Computed properties of TaWMoC3 (R3)

This crystal was built from TaWMoP3 (R3; itself made from MoP by substitution) by replacing P by C.

The geometry is from PBEsol (VASP, 520 eV cutoff) under symmetry constraints.

Computing times, on virtual CPUs of a shared server
Method | k-points | One run
PBEsol (VASP) | 9×9×9 | 74 s on 1 CPU
r2SCAN (VASP) | 9×9×9 | 1.7 min on 2 CPUs
One run is the wall time to compute the 6-atom cell from scratch, at fixed geometry with those k-points, plus any analysis of its bands, orbitals and charges, which differs between methods.

The formation energy's elemental references include diamond-cubic C. The plasma energy is the unscreened one, from the bands' slopes on the Fermi surface, which was sampled on a fine grid of its own, and not on the k-mesh. It is not the plasmon's energy, which is shifted by transitions between bands. Among metals that have been measured, Drude fits to optical data mostly come within 10% of such values for simple and noble metals. They are up to about 40% lower for transition metals and their compounds, and lower still for strongly correlated ones. The mean over directions is a root mean square. Spin-orbit coupling can matter with Ta and W: in tests on metals with 5d elements, it lowered the plasma energy by 5% typically and 17% at most. The product ρλ of resistivity and mean free path follows from the Fermi surface alone, which was sampled on a fine grid of its own, and not on the k-mesh. It assumes one mean free path λ for all electrons, and gives neither ρ nor λ by itself. The smaller it is, the less resistivity a thin film's or wire's surfaces add. As a guide to real films it is rough: among metals that have been measured, fits to resistivity against thickness match it for some, and are larger for most, at times tenfold. The mean over directions is a harmonic one. Spin-orbit coupling can matter with Ta and W: in tests on W and Pt, it raised ρλ by 10 to 25%.

The crystal is trigonal (R3). Its primitive cell in POSCAR format:
TaWMoC3
1.0
2.5421 1.4677 2.8378
-2.5421 1.4677 2.8378
0 -2.9353 2.8378
C Mo Ta W
3 1 1 1
Direct
0.4955 0.1681 0.8364
0.8364 0.4955 0.1681
0.1681 0.8364 0.4955
0 0 0
0.6671 0.6671 0.6671
0.3329 0.3329 0.3329

Property | PBEsol
Formation energy (eV/atom) | −0.233
Volume per atom (Å³) | 10.59
Drude plasma energy (mean over directions), in eV | 4.62
Resistivity times mean free path, ρλ (mean over directions), in 10⁻¹⁶ Ω m² | 10.9

It has no band gap in PBEsol.